Al8As3Sb5 (R3m)

This crystal was modelled from In8As3Sb5 (R3m; itself made from InSb by substitution) by replacing In by Al.

VASP relaxed the cell in r2SCAN, with PBE PAW potentials (Al, As, Sb), a 450 eV cutoff, Gaussian smearing of 0.1 eV. A copy was also relaxed with PBEsol (VASP) and the machine-learned potential MACE-MPA-0.

Computing times, on virtual CPUs of a shared Intel Xeon server
Method | k-points | One run
r2SCAN (VASP) | 7×7×7 | 4.9 min on 6 CPUs
PBEsol (VASP) | 7×7×7 | 5.4 min on 2 CPUs
OFR2 (VASP) | 7×7×7 | 6.8 min on 2 CPUs
MACE-MPA-0 | n/a | under 1 s on 1 CPU
One run is the wall time to compute the 16-atom cell from scratch, at fixed geometry with those k-points, plus any analysis of its bands, orbitals and charges, which differs between methods.

Spin-orbit coupling is left out of the properties listed below, though the crystal holds Sb.

The crystal is trigonal (R3m). Its primitive cell in extended XYZ format, in Å:
16
Lattice="4.2394 0 0 -2.1197 -3.6715 0 0 2.4476 -27.7314" pbc="T T T"
As 2.12 -1.224 -14.672
As 2.12 -1.224 -4.219
As 0 -2.448 -1.023
Al 0 0 -0.294
Al 2.12 1.224 -24.396
Al 0 0 -20.769
Al 2.12 -1.224 -17.138
Al 2.12 1.224 -13.944
Al 0 0 -10.314
Al 2.12 -1.224 -6.684
Al 0 -2.448 -3.489
Sb 2.12 -1.224 -25.355
Sb 2.12 1.224 -21.729
Sb 0 0 -18.104
Sb 0 -2.448 -11.274
Sb 0 0 -7.649

Property | r2SCAN | PBEsol | MACE-MPA-0
Band gap (eV) | 0.91 | 0.46 | n/a
Formation energy (eV/atom) | −0.356 | −0.196 | −0.252
Volume per atom (Å³) | 26.98 | 26.87 | 27.28
Bulk modulus (GPa) | n/a | n/a | 58
Harmonic-mean electron mass (m_e) | 0.144 | 0.103 | n/a
Harmonic-mean hole mass (m_e) | 0.25 | 0.21 | n/a

In r2SCAN the gap is direct; the valence edge is mainly Sb p; the conduction edge is mainly Al s and As s.

At 0 K, MACE-MPA-0 finds no imaginary vibration in a supercell of 64 atoms.